CaBGeP (P4/nmm)

CaBGeP was built from CaBSnN (P4/nmm; itself made from LaNiBN by substitution) by replacing Sn by Ge, then replacing N by P.

How was it computed?
Structure relaxed by PBEsol in the program VASP. Relaxed separately: the machine-learned potential MACE-MPA-0.

Computing times, on virtual CPUs of a shared server
Method | k-points | One run
PBEsol (VASP) | 10×10×5 | 2.6 min on 2 CPUs
MACE-MPA-0 | n/a | under 1 s on 1 CPU
One run is the wall time to compute the 8-atom cell from scratch, at fixed geometry with those k-points, plus any analysis of its bands, orbitals and charges, which differs between methods.

The density of states is a broadened average over interpolated bands, and can be 20% or more from the value at the Fermi level itself. The formation energy's elemental references include orthorhombic P.

What does the calculation predict?
Property | PBEsol | MACE-MPA-0
Formation energy (eV/atom) | −0.278 | −0.320
Volume per atom (Å³) | 17.74 | 18.58
Bulk modulus (GPa) | n/a | 56
Density of states at E_F (states/eV per atom) | 0.28 | n/a

It has no band gap in PBEsol. With 13×13×6 k-points in place of 10×10×5, PBEsol gives a density of states at E_F of 0.25 states/eV per atom.

What is known of its stability?
At 0 K, MACE-MPA-0 finds no imaginary vibration in a supercell of 32 atoms.

Where are the atoms?
{"space_group": "P4/nmm (No. 129, origin choice 1)", "abc_angstrom": [3.984, 3.984, 8.942], "angles": [90, 90, 90], "sites": [["B", "2c", 0, 0.5, 0.3667], ["P", "2c", 0, 0.5, 0.1555], ["Ca", "2c", 0.5, 0, 0.1617], ["Ge", "2b", 0, 0, 0.5]]}